Relaxed structures: Mg5Pd4In4

Films of Mg5Pd4In4 were cut with (110) or (101) faces. Each has the bulk's composition, and bare surfaces. Indices refer to the conventional cell of the ordered crystal (I4/m). The in-plane lattice was held at the bulk's, and all atoms relaxed.

Mg5Pd4In4 (I4/m), relaxed in PBEsol:
{"group": "I4/m", "cell": {"a": 12.138, "c": 3.434}, "sites": [["In", "8h", 0.1047, 0.3809, 0.5], ["Mg", "2a", 0, 0, 0], ["Mg", "8h", 0.1365, 0.8219, 0.5], ["Pd", "8h", 0.0291, 0.2245, 0]]}

The (110) surface of Mg5Pd4In4 (I4/m), 8.6 Å film, relaxed in r2SCAN:
13
Lattice="8.7926 -0.0061 0 -0.6769 3.3891 0 0 0 21.3305" pbc="T T F"
In 2.401 0.48 6.558
In 4.135 2.588 8.094
Mg 7.612 3.282 8.065
Pd 1.193 2 8.493
Pd 6.226 1.243 9.132
Mg 2.792 0.558 10.187
Mg -0.338 1.695 10.665
Mg 5.324 2.825 11.144
Pd 1.89 2.14 12.198
Pd 6.923 1.383 12.838
In 3.981 0.795 13.236
Mg 0.504 0.101 13.266
In 5.714 2.903 14.772

The (110) surface of Mg5Pd4In4 (I4/m), 8.6 Å film, relaxed in PBEsol:
13
Lattice="8.755 -0.0015 0 -0.6722 3.3659 0 0 0 21.3305" pbc="T T F"
In 2.398 0.479 6.557
In 4.119 2.573 8.088
Mg 7.586 3.265 8.061
Pd 1.205 1.991 8.497
Pd 6.196 1.238 9.142
Mg 2.801 0.559 10.183
Mg -0.336 1.683 10.665
Mg 5.282 2.805 11.147
Pd 1.887 2.127 12.189
Pd 6.878 1.374 12.833
In 3.964 0.792 13.242
Mg 0.497 0.099 13.27
In 5.685 2.885 14.774

The (101) surface of Mg5Pd4In4 (I4/m), 9.9 Å film, relaxed in r2SCAN:
39
Lattice="8.7926 -0.0012 0 -0.3384 8.7861 0 0 0 22.2182" pbc="T T F"
In 3.811 2.762 6.499
Mg 7.72 6.275 6.866
Mg 2.647 0.099 7.023
In 1.755 5.003 7.237
Pd 6.39 2.635 7.278
Mg 8.181 0.626 7.579
In 5.241 5.028 7.834
Pd 5.718 7.727 7.8
Pd 1.503 2.304 7.965
Pd 0.743 7.298 8.35
Mg 8.155 3.606 8.929
Mg 5.139 1.161 8.978
In 3.43 7.105 9.163
In 3.125 3.466 9.799
Mg 7.106 7.11 9.942
Mg 1.562 0.61 10.069
Pd 5.815 3.473 10.21
In 0.953 5.776 10.63
Mg 7.443 1.297 11.109
Pd 0.782 3.039 11.104
Pd 4.974 8.343 11.114
In 4.803 5.606 11.588
Pd -0.059 7.909 12.009
Mg 4.533 1.986 12.149
Mg 7.442 4.271 12.276
In 2.631 7.915 12.419
In 2.326 4.277 13.055
Mg 0.955 1.434 13.24
Mg 6.394 7.775 13.289
Pd 5.013 4.084 13.868
Pd 4.592 0.291 14.253
Pd 0.038 3.654 14.419
In 0.514 6.354 14.384
Mg 6.706 1.969 14.639
Pd 8.158 8.746 14.94
In 4 6.379 14.981
Mg 3.447 2.497 15.195
Mg 6.828 5.106 15.353
In 1.945 8.62 15.719

The (101) surface of Mg5Pd4In4 (I4/m), 9.9 Å film, relaxed in PBEsol:
39
Lattice="8.755 -0.0003 0 -0.3361 8.7486 0 0 0 22.2182" pbc="T T F"
In 3.807 2.749 6.521
Mg 7.657 6.24 6.865
Mg 2.647 0.071 7.02
Pd 6.363 2.664 7.31
In 1.765 4.994 7.262
Mg 8.128 0.638 7.595
Pd 5.657 7.713 7.81
In 5.199 5.029 7.879
Pd 1.514 2.29 7.975
Pd 0.714 7.267 8.369
Mg 8.146 3.624 8.934
Mg 5.095 1.173 8.988
In 3.392 7.084 9.188
In 3.116 3.469 9.803
Mg 7.063 7.06 9.94
Mg 1.561 0.603 10.079
Pd 5.804 3.476 10.206
In 0.955 5.751 10.636
Mg 7.412 1.292 11.109
Pd 0.788 3.025 11.107
Pd 4.945 8.309 11.111
In 4.777 5.583 11.582
Pd -0.072 7.858 12.012
Mg 4.508 1.982 12.139
Mg 7.425 4.274 12.279
In 2.617 7.865 12.415
In 2.34 4.25 13.03
Mg 0.973 1.412 13.23
Mg 6.341 7.709 13.284
Pd 5.018 4.067 13.849
Pd 4.555 0.295 14.243
In 0.533 6.304 14.339
Pd 0.075 3.621 14.408
Mg 6.696 1.947 14.623
Pd 8.124 8.669 14.908
In 3.967 6.34 14.956
Mg 3.421 2.514 15.199
Mg 6.831 5.093 15.353
In 1.925 8.585 15.697
